Relaxed structures: CuO

Films of CuO with (101) faces were cut to different thicknesses. Each has the bulk's composition, and bare surfaces. The in-plane lattice was held at the bulk's, and all atoms relaxed.

The (101) surface of CuO (P42/mmc), 7.6 Å film, relaxed in PBEsol (GPAW):
12
Lattice="5.89 0 0 0 2.9061 0 0 0 19.2995" pbc="T T F"
O 0.45 1.453 6.596
Cu 1.558 0 7.092
Cu 4.598 1.453 7.156
O 2.757 1.453 7.618
O 4.822 1.453 9.192
Cu 0.07 0 9.65
Cu 3.015 1.453 9.65
O 1.208 1.453 10.107
O 3.274 1.453 11.682
Cu 1.433 1.453 12.144
Cu 4.473 0 12.207
O 5.58 1.453 12.704
